Relaxed structures: Ni2AuIn2

In Ni2AuIn2, one Au atom in 6 (6-fold site) was replaced by Pd, Cd or Pt. All runs used one cell of 30 atoms, in which the atoms and the lattice relaxed.

Pd substituting for Au (6-fold site) in Ni2AuIn2 (P3m1), 1 in 6, relaxed in r2SCAN:
{"group": "P31m", "cell": {"a": 7.446, "c": 10.525}, "sites": [["Au", "2b", "1/3", "2/3", 0.51], ["Au", "3c", 0, 0.3271, 0.6734], ["In", "1a", 0, 0, 0.9992], ["In", "2b", "1/3", "2/3", 0.9972], ["In", "3c", 0, 0.3381, 0.1769], ["In", "3c", 0, 0.6651, 0.8148], ["In", "3c", 0, 0.6757, 0.3309], ["Ni", "3c", 0, 0.333, 0.9282], ["Ni", "3c", 0, 0.3363, 0.4277], ["Ni", "3c", 0, 0.6674, 0.5722], ["Ni", "3c", 0, 0.6676, 0.07], ["Pd", "1a", 0, 0, 0.5039]]}

Pd substituting for Au (6-fold site) in Ni2AuIn2 (P3m1), 1 in 6, relaxed in PBEsol:
{"group": "P31m", "cell": {"a": 7.401, "c": 10.479}, "sites": [["Au", "2b", "1/3", "2/3", 0.5115], ["Au", "3c", 0, 0.3276, 0.6732], ["In", "1a", 0, 0, 0.9988], ["In", "2b", "1/3", "2/3", 0.997], ["In", "3c", 0, 0.3379, 0.1773], ["In", "3c", 0, 0.665, 0.814], ["In", "3c", 0, 0.6753, 0.3307], ["Ni", "3c", 0, 0.3329, 0.9281], ["Ni", "3c", 0, 0.3362, 0.4283], ["Ni", "3c", 0, 0.6676, 0.0699], ["Ni", "3c", 0, 0.6679, 0.5716], ["Pd", "1a", 0, 0, 0.505]]}

Pd substituting for Au (6-fold site) in Ni2AuIn2 (P3m1), 1 in 6, relaxed in r2SCAN+SOC:
{"group": "P31m", "cell": {"a": 7.438, "c": 10.517}, "sites": [["Au", "2b", "1/3", "2/3", 0.5109], ["Au", "3c", 0, 0.3274, 0.6731], ["In", "1a", 0, 0, 0.9993], ["In", "2b", "1/3", "2/3", 0.997], ["In", "3c", 0, 0.3381, 0.1768], ["In", "3c", 0, 0.6655, 0.8145], ["In", "3c", 0, 0.6758, 0.331], ["Ni", "3c", 0, 0.333, 0.9277], ["Ni", "3c", 0, 0.337, 0.4279], ["Ni", "3c", 0, 0.667, 0.5723], ["Ni", "3c", 0, 0.6675, 0.0699], ["Pd", "1a", 0, 0, 0.5047]]}

Cd substituting for Au (6-fold site) in Ni2AuIn2 (P3m1), 1 in 6, relaxed in r2SCAN:
{"group": "P31m", "cell": {"a": 7.488, "c": 10.521}, "sites": [["Au", "2b", "1/3", "2/3", 0.5058], ["Au", "3c", 0, 0.332, 0.675], ["Cd", "1a", 0, 0, 0.5241], ["In", "1a", 0, 0, 0.9975], ["In", "2b", "1/3", "2/3", 0.9978], ["In", "3c", 0, 0.3327, 0.1762], ["In", "3c", 0, 0.6658, 0.328], ["In", "3c", 0, 0.6664, 0.8151], ["Ni", "3c", 0, 0.3329, 0.4278], ["Ni", "3c", 0, 0.3334, 0.9286], ["Ni", "3c", 0, 0.6603, 0.5704], ["Ni", "3c", 0, 0.6661, 0.0692]]}

Cd substituting for Au (6-fold site) in Ni2AuIn2 (P3m1), 1 in 6, relaxed in PBEsol:
{"group": "P31m", "cell": {"a": 7.443, "c": 10.471}, "sites": [["Au", "2b", "1/3", "2/3", 0.5075], ["Au", "3c", 0, 0.3331, 0.6748], ["Cd", "1a", 0, 0, 0.5241], ["In", "1a", 0, 0, 0.9975], ["In", "2b", "1/3", "2/3", 0.9975], ["In", "3c", 0, 0.3325, 0.1766], ["In", "3c", 0, 0.6654, 0.3279], ["In", "3c", 0, 0.667, 0.8144], ["Ni", "3c", 0, 0.3329, 0.4282], ["Ni", "3c", 0, 0.3335, 0.9284], ["Ni", "3c", 0, 0.6611, 0.5701], ["Ni", "3c", 0, 0.666, 0.069]]}

Cd substituting for Au (6-fold site) in Ni2AuIn2 (P3m1), 1 in 6, relaxed in r2SCAN+SOC:
{"group": "P31m", "cell": {"a": 7.479, "c": 10.513}, "sites": [["Au", "2b", "1/3", "2/3", 0.5068], ["Au", "3c", 0, 0.3324, 0.6748], ["Cd", "1a", 0, 0, 0.5248], ["In", "1a", 0, 0, 0.9976], ["In", "2b", "1/3", "2/3", 0.9976], ["In", "3c", 0, 0.3327, 0.1762], ["In", "3c", 0, 0.6659, 0.328], ["In", "3c", 0, 0.6667, 0.8147], ["Ni", "3c", 0, 0.3334, 0.4281], ["Ni", "3c", 0, 0.3334, 0.9281], ["Ni", "3c", 0, 0.66, 0.5705], ["Ni", "3c", 0, 0.6661, 0.069]]}

Pt substituting for Au (6-fold site) in Ni2AuIn2 (P3m1), 1 in 6, relaxed in r2SCAN:
{"group": "P31m", "cell": {"a": 7.441, "c": 10.535}, "sites": [["Au", "2b", "1/3", "2/3", 0.5096], ["Au", "3c", 0, 0.3286, 0.6742], ["In", "1a", 0, 0, 0.9975], ["In", "2b", "1/3", "2/3", 0.998], ["In", "3c", 0, 0.336, 0.1767], ["In", "3c", 0, 0.6639, 0.8147], ["In", "3c", 0, 0.6722, 0.3304], ["Ni", "3c", 0, 0.3324, 0.428], ["Ni", "3c", 0, 0.3332, 0.9284], ["Ni", "3c", 0, 0.6677, 0.0703], ["Ni", "3c", 0, 0.6705, 0.5717], ["Pt", "1a", 0, 0, 0.5037]]}

Pt substituting for Au (6-fold site) in Ni2AuIn2 (P3m1), 1 in 6, relaxed in PBEsol:
{"group": "P31m", "cell": {"a": 7.397, "c": 10.486}, "sites": [["Au", "2b", "1/3", "2/3", 0.5109], ["Au", "3c", 0, 0.3284, 0.6738], ["In", "1a", 0, 0, 0.9969], ["In", "2b", "1/3", "2/3", 0.9979], ["In", "3c", 0, 0.3355, 0.1771], ["In", "3c", 0, 0.6636, 0.814], ["In", "3c", 0, 0.6713, 0.3302], ["Ni", "3c", 0, 0.3321, 0.4285], ["Ni", "3c", 0, 0.3332, 0.9282], ["Ni", "3c", 0, 0.6677, 0.0701], ["Ni", "3c", 0, 0.67, 0.5713], ["Pt", "1a", 0, 0, 0.5061]]}

Pt substituting for Au (6-fold site) in Ni2AuIn2 (P3m1), 1 in 6, relaxed in r2SCAN+SOC:
{"group": "P31m", "cell": {"a": 7.432, "c": 10.527}, "sites": [["Au", "2b", "1/3", "2/3", 0.5102], ["Au", "3c", 0, 0.3284, 0.6739], ["In", "1a", 0, 0, 0.9971], ["In", "2b", "1/3", "2/3", 0.998], ["In", "3c", 0, 0.3355, 0.1767], ["In", "3c", 0, 0.6637, 0.8144], ["In", "3c", 0, 0.6713, 0.3304], ["Ni", "3c", 0, 0.3317, 0.4283], ["Ni", "3c", 0, 0.3332, 0.9279], ["Ni", "3c", 0, 0.6676, 0.0701], ["Ni", "3c", 0, 0.6701, 0.5717], ["Pt", "1a", 0, 0, 0.506]]}
